ZrHfIr2Si4 (Pm)

ZrHfIr2Si4 was modelled from ZrTiIr2Si4 (Pm; itself made from TiSi by substitution) by replacing Ti by Hf.

PBE: plane-wave DFT (VASP), gave the structure
PET-MAD-S 1.6: machine-learned potential, relaxed for itself

Computing times, on virtual CPUs of a shared server
Method | k-points | One run
PBE (VASP) | 8×10×7 | 3.7 min on 4 CPUs
PET-MAD-S 1.6 | n/a | under 1 s on 1 CPU
One run is the wall time to compute the 8-atom cell from scratch, at fixed geometry with those k-points, plus any analysis of its bands, orbitals and charges, which differs between methods.

The density of states is a broadened average over interpolated bands, and can be 20% or more from the value at the Fermi level itself.

data_ZrHfIr2Si4
_symmetry_space_group_name_H-M 'Pm'
_symmetry_Int_Tables_number 6
_cell_length_a 5.331
_cell_length_b 3.92
_cell_length_c 6.321
_cell_angle_alpha 90
_cell_angle_beta 102.64
_cell_angle_gamma 90
loop_
_atom_site_label
_atom_site_fract_x
_atom_site_fract_y
_atom_site_fract_z
Si1 0.8556 0.5 0.4477
Si2 0.1917 0 0.5491
Si3 0.1749 0 0.9992
Si4 0.6616 0.5 0.0051
Hf1 0.3367 0.5 0.2958
Zr1 0.7032 0 0.7035
Ir1 0.8515 0 0.2212
Ir2 0.2248 0.5 0.7783

Property | Method and value
Formation energy (eV/atom) | PBE gives −0.701, PET-MAD-S 1.6 gives −0.736
Volume per atom (Å³) | PBE gives 16.11, PET-MAD-S 1.6 gives 15.85
Bulk modulus (GPa) | PET-MAD-S 1.6 gives 147
Density of states at E_F (states/eV per atom) | PBE gives 0.49

It has no band gap in PBE.

At 0 K, PET-MAD-S 1.6 finds no imaginary vibration in a supercell of 64 atoms.